Relaxed structures: TaS2H

In TaS2H, every S atom was replaced by O, Se or Te. Each began in the structure of TaS2H, and the atoms and the lattice relaxed within its symmetry.

TaS2H (R3m), relaxed in SCAN+rVV10 (VASP):
{"group": "R3m", "cell": {"a": 3.317, "c": 19.053}, "sites": [["H", "3a", 0, 0, 0.6668], ["S", "3a", 0, 0, 0.2482], ["S", "3a", 0, 0, 0.4184], ["Ta", "3a", 0, 0, 0.9999]]}

TaS2H (R3m), relaxed in optB88-vdW (SIESTA):
{"group": "R3m", "cell": {"a": 3.348, "c": 18.955}, "sites": [["H", "3a", 0, 0, 0.6668], ["S", "3a", 0, 0, 0.2464], ["S", "3a", 0, 0, 0.4202], ["Ta", "3a", 0, 0, 0.9999]]}

TaO2H (R3m), relaxed in HSE06+D3 (VASP):
{"group": "R3m", "cell": {"a": 3.028, "c": 14.895}, "sites": [["H", "3a", 0, 0, 0.6665], ["O", "3a", 0, 0, 0.2534], ["O", "3a", 0, 0, 0.4133], ["Ta", "3a", 0, 0, 0.0001]]}

TaO2H (R3m), relaxed in rVV10 (VASP):
{"group": "R3m", "cell": {"a": 3.093, "c": 14.498}, "sites": [["H", "3a", 0, 0, 0.6665], ["O", "3a", 0, 0, 0.2492], ["O", "3a", 0, 0, 0.4175], ["Ta", "3a", 0, 0, 0.0002]]}

TaO2H (R3m), relaxed in r2SCAN+D3(BJ) (our DFT code):
{"group": "R3m", "cell": {"a": 3.033, "c": 14.625}, "sites": [["H", "3a", 0, 0, 0.3334], ["O", "3a", 0, 0, 0.5847], ["O", "3a", 0, 0, 0.7486], ["Ta", "3a", 0, 0, 0.9999]]}

TaO2H (R3m), relaxed in LDA (our DFT code):
{"group": "R3m", "cell": {"a": 3.015, "c": 14.486}, "sites": [["H", "3a", 0, 0, 0.6664], ["O", "3a", 0, 0, 0.2512], ["O", "3a", 0, 0, 0.4155], ["Ta", "3a", 0, 0, 0.0001]]}

TaO2H (R3m), relaxed in SCAN+rVV10 (VASP):
{"group": "R3m", "cell": {"a": 3.031, "c": 14.525}, "sites": [["H", "3a", 0, 0, 0.3336], ["O", "3a", 0, 0, 0.5841], ["O", "3a", 0, 0, 0.7492], ["Ta", "3a", 0, 0, 0.9998]]}

TaSe2H (R3m), relaxed in rVV10 (VASP):
{"group": "R3m", "cell": {"a": 3.479, "c": 20.143}, "sites": [["H", "3a", 0, 0, 0.6668], ["Se", "3a", 0, 0, 0.2448], ["Se", "3a", 0, 0, 0.4218], ["Ta", "3a", 0, 0, 0.9999]]}

TaSe2H (R3m), relaxed in LDA (our DFT code):
{"group": "R3m", "cell": {"a": 3.375, "c": 19.514}, "sites": [["H", "3a", 0, 0, 0.6669], ["Se", "3a", 0, 0, 0.2442], ["Se", "3a", 0, 0, 0.4224], ["Ta", "3a", 0, 0, 0.9998]]}

TaSe2H (R3m), relaxed in SCAN+rVV10 (VASP):
{"group": "R3m", "cell": {"a": 3.411, "c": 20.191}, "sites": [["H", "3a", 0, 0, 0.3332], ["Se", "3a", 0, 0, 0.5805], ["Se", "3a", 0, 0, 0.7529], ["Ta", "3a", 0, 0, 0.0001]]}

TaTe2H (R3m), relaxed in rVV10 (VASP):
{"group": "R3m", "cell": {"a": 3.655, "c": 22.182}, "sites": [["H", "3a", 0, 0, 0.3332], ["Ta", "3a", 0, 0, 0.0001], ["Te", "3a", 0, 0, 0.5783], ["Te", "3a", 0, 0, 0.7551]]}

TaTe2H (R3m), relaxed in LDA (our DFT code):
{"group": "R3m", "cell": {"a": 3.538, "c": 21.451}, "sites": [["H", "3a", 0, 0, 0.333], ["Ta", "3a", 0, 0, 0.0002], ["Te", "3a", 0, 0, 0.5775], ["Te", "3a", 0, 0, 0.7559]]}

TaTe2H (R3m), relaxed in SCAN+rVV10 (VASP):
{"group": "R3m", "cell": {"a": 3.57, "c": 22.237}, "sites": [["H", "3a", 0, 0, 0.3333], ["Ta", "3a", 0, 0, 0.0001], ["Te", "3a", 0, 0, 0.5804], ["Te", "3a", 0, 0, 0.7529]]}

TaTe2H (R3m), relaxed in optB88-vdW (SIESTA):
{"group": "R3m", "cell": {"a": 3.639, "c": 22.245}, "sites": [["H", "3a", 0, 0, 0.6668], ["Ta", "3a", 0, 0, 0.9999], ["Te", "3a", 0, 0, 0.2453], ["Te", "3a", 0, 0, 0.4213]]}

TaSe2H (R3m), held on the lattice of TaS2H, relaxed in HSE06+D3 (VASP):
{"group": "R3m", "cell": {"a": 3.305, "c": 19.167}, "sites": [["H", "3a", 0, 0, 0.667], ["Se", "3a", 0, 0, 0.2417], ["Se", "3a", 0, 0, 0.4248], ["Ta", "3a", 0, 0, 0.9998]]}

TaSe2H (R3m), held on the lattice of TaS2H, relaxed in rVV10 (VASP):
{"group": "R3m", "cell": {"a": 3.375, "c": 18.891}, "sites": [["H", "3a", 0, 0, 0.3329], ["Se", "3a", 0, 0, 0.5721], ["Se", "3a", 0, 0, 0.7614], ["Ta", "3a", 0, 0, 0.0003]]}

TaSe2H (R3m), held on the lattice of TaS2H, relaxed in LDA (our DFT code):
{"group": "R3m", "cell": {"a": 3.284, "c": 18.399}, "sites": [["H", "3a", 0, 0, 0.3325], ["Se", "3a", 0, 0, 0.5718], ["Se", "3a", 0, 0, 0.7619], ["Ta", "3a", 0, 0, 0.0005]]}

TaSe2H (R3m), held on the lattice of TaS2H, relaxed in SCAN+rVV10 (VASP):
{"group": "R3m", "cell": {"a": 3.316, "c": 19.047}, "sites": [["H", "3a", 0, 0, 0.667], ["Se", "3a", 0, 0, 0.2412], ["Se", "3a", 0, 0, 0.4253], ["Ta", "3a", 0, 0, 0.9997]]}
